Trigonal In4GaScN6 from first principles

In4GaScN6 was built from In4GaAlN6 (P3; itself made from InN by substitution) by replacing Al by Sc.

r2SCAN: meta-GGA DFT (VASP), gave the structure
PBEsol: plane-wave DFT (VASP), relaxed for itself
SevenNet-l3i5+D3(BJ): machine-learned potential, relaxed for itself

Computing times, on virtual CPUs of a shared Intel Xeon server
Method | k-points | One run
r2SCAN (VASP) | 5×5×5 | 3.8 min on 2 CPUs
PBEsol (VASP) | 5×5×5 | 4 min on 1 CPU
LAK (VASP) | 5×5×5 | 4.6 min on 4 CPUs
SevenNet-l3i5+D3(BJ) | n/a | under 1 s on 1 CPU
One run is the wall time to compute the 12-atom cell from scratch, at fixed geometry with those k-points, plus any analysis of its bands, orbitals and charges, which differs between methods.

Band gap (eV): r2SCAN gives 1.21, PBEsol gives 0.86
Formation energy (eV/atom): r2SCAN gives −0.494, PBEsol gives −0.394, SevenNet-l3i5+D3(BJ) gives −0.391
Volume per atom (Å³): r2SCAN gives 14.68, PBEsol gives 14.52, SevenNet-l3i5+D3(BJ) gives 14.72
Bulk modulus (GPa): SevenNet-l3i5+D3(BJ) gives 136
Harmonic-mean electron mass (m_e): r2SCAN gives 0.173, PBEsol gives 0.150
Harmonic-mean hole mass (m_e): r2SCAN gives 0.50, PBEsol gives 0.45

In r2SCAN the gap is direct; the valence edge is mainly N p; the conduction edge is mainly N s and In s. The tight-binding model GFN1-xTB disagrees on the bulk modulus, giving 77 GPa.

At 0 K, SevenNet-l3i5+D3(BJ) finds no imaginary vibration at the zone centre.

{"space_group": "P3 (No. 143)", "abc_angstrom": [6.042, 6.042, 5.571], "angles": [90, 90, 120], "sites": [["N", "3d", 0.3509, 0.3262, 0.1085], ["N", "1a", 0, 0, 0.628], ["N", "1c", 0.6667, 0.3333, 0.6491], ["N", "1b", 0.3333, 0.6667, 0.6132], ["Sc", "1a", 0, 0, 0.0025], ["Ga", "1c", 0.6667, 0.3333, 0.0002], ["In", "3d", 0.3395, 0.3316, 0.4998], ["In", "1b", 0.3333, 0.6667, 0.0022]]}